Relaxed structures: VTaO4

The crystal structure of VTaO4 was changed from Cmc21 to I41md or Cmmm. The composition was held, and the atoms and the lattice relaxed within each structure's symmetry.

VTaO4 (I41md), spin-polarized, relaxed in PBE (VASP):
{"group": "I4_1md", "cell": {"a": 6.687, "c": 6.031}, "sites": [["O", "8b", 0, 0.2966, 0.7445], ["O", "8b", 0, 0.3018, 0.2528], ["Ta", "4a", 0, 0, 0.2598], ["V", "4a", 0, 0, 0.7455]]}

VTaO4 (Cmmm), spin-polarized, relaxed in PBE (VASP):
{"group": "Cmmm", "cell": {"a": 6.617, "b": 6.743, "c": 3.035}, "sites": [["O", "4h", 0.1984, 0.5, 0.5], ["O", "4i", 0, 0.1956, 0], ["Ta", "2d", 0, 0, 0.5], ["V", "2b", 0, 0.5, 0]]}
